Relaxed structures: MgSnSb2

In MgSnSb2, every Sb atom was replaced by P or As. Each began in the structure of MgSnSb2, and the atoms and the lattice relaxed within its symmetry.

MgSnP2 (Ima2), unstable to distortion according to a learned potential, relaxed in PBE (VASP):
{"group": "Ima2", "cell": {"a": 5.247, "b": 8.627, "c": 7.792}, "sites": [["Mg", "4b", 0.25, 0.6705, 0.1522], ["P", "4a", 0, 0, 0.4317], ["P", "4b", 0.25, 0.5515, 0.4654], ["Sn", "4b", 0.25, 0.1666, 0.2007]]}

MgSnAs2 (Ima2), unstable to distortion according to a learned potential, relaxed in PBE (VASP):
{"group": "Ima2", "cell": {"a": 6.005, "b": 7.812, "c": 7.853}, "sites": [["As", "4a", 0, 0, 0.44], ["As", "4b", 0.25, 0.5157, 0.4357], ["Mg", "4b", 0.25, 0.7155, 0.1539], ["Sn", "4b", 0.25, 0.2123, 0.2204]]}

MgSnAs2 (Ima2), held on the lattice of MgSnSb2, relaxed in PBE (VASP):
{"group": "Ima2", "cell": {"a": 6.265, "b": 8.377, "c": 8.427}, "sites": [["As", "4a", 0, 0, 0.4302], ["As", "4b", 0.25, 0.5454, 0.4598], ["Mg", "4b", 0.25, 0.6752, 0.1451], ["Sn", "4b", 0.25, 0.1745, 0.2149]]}
